Computed properties of MgZn2HgSe4 (Aem2)

MgZn2HgSe4 was modelled from MgCd2HgTe4 (I-4; itself made from MgCdTe2 by substitution) by replacing Cd by Zn, then replacing Te by Se, then rearranging the Mg and Zn atoms into a pattern of space group Aem2.

We optimised the atoms and lattice with plane-wave HSE06 in VASP, keeping the symmetry. For comparison we relaxed it with r2SCAN (VASP) and the machine-learned potential PET-OMAD-S.

Computing times, on virtual CPUs of a shared AMD EPYC server
Method | k-points | One run
HSE06 (VASP) | 2×2×2 | 5.2 min on 12 CPUs
r2SCAN (VASP) | 4×4×3 | 3.8 min on 8 CPUs
r2SCAN+D4 (VASP) | 4×4×3 | 7.8 min on 4 CPUs
TASK (VASP) | 4×4×3 | 5.1 min on 4 CPUs
HSE03 (VASP) | 2×2×2 | 2.9 min on 16 CPUs
PET-OMAD-S | n/a | under 1 s on 1 CPU
One run is the wall time to compute the 16-atom cell from scratch, at fixed geometry with those k-points, plus any analysis of its bands, orbitals and charges, which differs between methods. Semilocal runs correct the energies, forces and stresses of HSE06 (VASP) for a coarse k-mesh, and a single run's time leaves them out.

Spin-orbit coupling is left out of the properties listed below, though the crystal holds Hg. The HSE06 k-mesh is coarse, which can put its gap about 0.05 eV off.

The crystal is orthorhombic (Aem2). Its primitive cell in fractional coordinates:
a, b, c = 7.17, 7.17, 8.347 Å; α, β, γ = 90°, 90°, 70.97°
Mg 0.0008 0.0008 0
Mg 0.5008 0.5008 0
Zn 0.4988 0.4988 0.5
Zn 0 0.5 0.2576
Zn 0.5 0 0.7424
Zn 0.9988 0.9988 0.5
Se 0.3641 0.393 0.2569
Se 0.8641 0.893 0.7431
Se 0.893 0.8641 0.2569
Se 0.393 0.3641 0.7431
Se 0.3665 0.8665 0.5126
Se 0.8772 0.3772 0.0167
Se 0.3772 0.8772 0.9833
Se 0.8665 0.3665 0.4874
Hg 0.4996 0.9996 0.2535
Hg 0.9996 0.4996 0.7465

Property | HSE06 | r2SCAN | PET-OMAD-S
Band gap (eV) | 1.86 | 1.34 | n/a
Formation energy (eV/atom) | −0.858 | −0.840 | −0.680
Volume per atom (Å³) | 25.35 | 25.14 | 24.73
Bulk modulus (GPa) | n/a | n/a | 54

In HSE06 the gap is direct in this ordered cell; the valence edge is mainly Se p; the conduction edge is mainly Se s, Hg s and Zn s. Local-orbital PBEsol in the program GPAW disagrees on the band gap, giving 0.76 eV. PBEsol in the program VASP disagrees on the band gap, giving 0.81 eV.

At 0 K, PET-OMAD-S finds no imaginary vibration at the zone centre.